Relaxed structures: TiTa2NbMo4

One point defect at a time was put into TiTa2NbMo4: Nb vacancy; Ti-on-Ta antisite. The perfect cell has 32 atoms. Its lattice was held, and the atoms relaxed.

TiTa2NbMo4 (R-3m), relaxed in r2SCAN+SOC:
{"group": "R-3m", "cell": {"a": 4.532, "c": 22.154}, "sites": [["Mo", "6c", 0, 0, 0.1246], ["Mo", "6c", 0, 0, 0.3748], ["Nb", "3a", 0, 0, 0], ["Ta", "6c", 0, 0, 0.2484], ["Ti", "3b", 0, 0, 0.5]]}

A neutral Nb vacancy in TiTa2NbMo4 (R-3m), 32-atom cell, relaxed in r2SCAN:
{"group": "R-3m", "cell": {"a": 9.067, "c": 22.143}, "sites": [["Mo", "6c", 0, 0, 0.1207], ["Mo", "6c", 0, 0, 0.3733], ["Mo", "18h", 0.004, 0.502, 0.8758], ["Mo", "18h", 0.0096, 0.5048, 0.626], ["Nb", "9e", 0, 0.5, 0], ["Ta", "6c", 0, 0, 0.2482], ["Ta", "18h", 0.0024, 0.5012, 0.2483], ["Ti", "3b", 0, 0, 0.5], ["Ti", "9d", 0, 0.5, 0.5]]}

A neutral Nb vacancy in TiTa2NbMo4 (R-3m), 32-atom cell, relaxed in PBEsol:
{"group": "R-3m", "cell": {"a": 9.0, "c": 21.985}, "sites": [["Mo", "6c", 0, 0, 0.1212], ["Mo", "6c", 0, 0, 0.3737], ["Mo", "18h", 0.0036, 0.5018, 0.8756], ["Mo", "18h", 0.0086, 0.5043, 0.6258], ["Nb", "9e", 0, 0.5, 0], ["Ta", "6c", 0, 0, 0.2483], ["Ta", "18h", 0.0016, 0.5008, 0.2485], ["Ti", "3b", 0, 0, 0.5], ["Ti", "9d", 0, 0.5, 0.5]]}

A neutral Nb vacancy in TiTa2NbMo4 (R-3m), 32-atom cell, relaxed in r2SCAN+SOC:
{"group": "R-3m", "cell": {"a": 9.064, "c": 22.154}, "sites": [["Mo", "6c", 0, 0, 0.1206], ["Mo", "6c", 0, 0, 0.3733], ["Mo", "18h", 0.004, 0.502, 0.8758], ["Mo", "18h", 0.0097, 0.5049, 0.626], ["Nb", "9e", 0, 0.5, 0], ["Ta", "6c", 0, 0, 0.2482], ["Ta", "18h", 0.0025, 0.5013, 0.2482], ["Ti", "3b", 0, 0, 0.5], ["Ti", "9d", 0, 0.5, 0.5]]}

A neutral Ti-on-Ta antisite in TiTa2NbMo4 (R-3m), 32-atom cell, relaxed in r2SCAN:
{"group": "R3m", "cell": {"a": 9.067, "c": 22.143}, "sites": [["Mo", "3a", 0, 0, 0.1247], ["Mo", "3a", 0, 0, 0.3747], ["Mo", "3a", 0, 0, 0.6251], ["Mo", "3a", 0, 0, 0.8753], ["Mo", "9b", 0, 0.5, 0.3747], ["Mo", "9b", 0, 0.5, 0.1246], ["Mo", "9b", 0.0001, 0.5001, 0.8754], ["Mo", "9b", 0.1668, 0.3336, 0.9586], ["Nb", "3a", 0, 0, 0.9999], ["Nb", "9b", 0.1674, 0.3349, 0.3337], ["Ta", "3a", 0, 0, 0.2484], ["Ta", "9b", 0.0001, 0.5001, 0.7517], ["Ta", "9b", 0.1667, 0.3334, 0.5816], ["Ti", "3a", 0, 0, 0.5], ["Ti", "3a", 0, 0, 0.752], ["Ti", "9b", 0.0016, 0.5008, 0.4996]]}

A neutral Ti-on-Ta antisite in TiTa2NbMo4 (R-3m), 32-atom cell, relaxed in PBEsol:
{"group": "R3m", "cell": {"a": 9.0, "c": 21.985}, "sites": [["Mo", "3a", 0, 0, 0.1249], ["Mo", "3a", 0, 0, 0.3749], ["Mo", "3a", 0, 0, 0.6251], ["Mo", "3a", 0, 0, 0.8749], ["Mo", "9b", 0.0001, 0.5, 0.8753], ["Mo", "9b", 0.0004, 0.5002, 0.3749], ["Mo", "9b", 0.1668, 0.3335, 0.9585], ["Mo", "9b", 0.1669, 0.3337, 0.458], ["Nb", "3a", 0, 0, 0.9999], ["Nb", "9b", 0.1674, 0.3347, 0.3337], ["Ta", "3a", 0, 0, 0.2486], ["Ta", "9b", 0.0001, 0.5001, 0.7515], ["Ta", "9b", 0.1667, 0.3334, 0.5818], ["Ti", "3a", 0, 0, 0.5], ["Ti", "3a", 0, 0, 0.7517], ["Ti", "9b", 0.0014, 0.5007, 0.4997]]}

A neutral Ti-on-Ta antisite in TiTa2NbMo4 (R-3m), 32-atom cell, relaxed in r2SCAN+SOC:
{"group": "R3m", "cell": {"a": 9.064, "c": 22.154}, "sites": [["Mo", "3a", 0, 0, 0.1247], ["Mo", "3a", 0, 0, 0.3747], ["Mo", "3a", 0, 0, 0.6251], ["Mo", "3a", 0, 0, 0.8754], ["Mo", "9b", 0.0001, 0.5, 0.1246], ["Mo", "9b", 0.0002, 0.5001, 0.8754], ["Mo", "9b", 0.1667, 0.3334, 0.708], ["Mo", "9b", 0.1668, 0.3336, 0.9586], ["Nb", "3a", 0, 0, 0.9999], ["Nb", "9b", 0.1674, 0.3348, 0.3337], ["Ta", "3a", 0, 0, 0.2484], ["Ta", "9b", 0.0001, 0.5001, 0.7517], ["Ta", "9b", 0.1667, 0.3334, 0.5816], ["Ti", "3a", 0, 0, 0.5], ["Ti", "3a", 0, 0, 0.752], ["Ti", "9b", 0.0016, 0.5008, 0.4996]]}
